Relaxed structures: NbB2

The outermost plane of Nb on both faces of a (11-20) film of NbB2 was replaced by Hf, Ta or W. The film has 18 atoms in its cell. They relaxed, at the in-plane lattice that an earlier step gave it.

A (11-20) film of NbB2, about 9 Å thick, relaxed in PBEsol (GPAW):
18
Lattice="3.2854 0 0 0 5.3628 0 0 0 20.7332" pbc="T T F"
B 1.643 0.865 6.509
B 1.643 4.498 6.509
Nb 0 2.681 6.59
Nb 0 0 8.022
B 1.643 1.786 8.027
B 1.643 3.577 8.027
B 1.643 0.896 9.591
Nb 0 2.681 9.599
B 1.643 4.467 9.591
Nb 0 0 11.134
B 1.643 1.785 11.142
B 1.643 3.578 11.142
B 1.643 0.895 12.706
Nb 0 2.681 12.712
B 1.643 4.467 12.706
Nb 0 0 14.144
B 1.643 1.817 14.225
B 1.643 3.546 14.225

A (11-20) film of NbB2, about 9 Å thick, with Hf for the outermost Nb, relaxed in PBEsol (GPAW):
18
Lattice="3.2854 0 0 0 5.3628 0 0 0 20.7233" pbc="T T F"
Hf 0 2.681 6.421
B 1.643 0.852 6.513
B 1.643 4.511 6.513
Nb 0 0 8.038
B 1.643 1.79 8.014
B 1.643 3.573 8.014
B 1.643 0.897 9.586
Nb 0 2.681 9.605
B 1.643 4.466 9.586
Nb 0 0 11.118
B 1.643 1.785 11.137
B 1.643 3.578 11.137
B 1.643 0.891 12.709
Nb 0 2.681 12.685
B 1.643 4.471 12.709
B 1.643 1.83 14.21
B 1.643 3.533 14.21
Hf 0 0 14.302

A (11-20) film of NbB2, about 9 Å thick, with Ta for the outermost Nb, relaxed in PBEsol (GPAW):
18
Lattice="3.2854 0 0 0 5.3628 0 0 0 20.7233" pbc="T T F"
B 1.643 0.873 6.492
B 1.643 4.49 6.492
Ta 0 2.681 6.589
Nb 0 0 8.004
B 1.643 1.785 8.027
B 1.643 3.578 8.027
B 1.643 0.895 9.586
Nb 0 2.681 9.593
B 1.643 4.468 9.586
Nb 0 0 11.131
B 1.643 1.786 11.137
B 1.643 3.576 11.137
B 1.643 0.897 12.696
Nb 0 2.681 12.719
B 1.643 4.466 12.696
Ta 0 0 14.134
B 1.643 1.809 14.231
B 1.643 3.554 14.231

A (11-20) film of NbB2, about 9 Å thick, with W for the outermost Nb, relaxed in PBEsol (GPAW):
18
Lattice="3.2854 0 0 0 5.3628 0 0 0 20.7233" pbc="T T F"
B 1.643 0.895 6.473
B 1.643 4.468 6.473
W 0 2.681 6.7
Nb 0 0 7.986
B 1.643 1.78 8.028
B 1.643 3.583 8.028
B 1.643 0.891 9.581
Nb 0 2.681 9.598
B 1.643 4.471 9.581
Nb 0 0 11.125
B 1.643 1.79 11.142
B 1.643 3.573 11.142
B 1.643 0.902 12.695
Nb 0 2.681 12.737
B 1.643 4.461 12.695
W 0 0 14.023
B 1.643 1.786 14.25
B 1.643 3.576 14.25
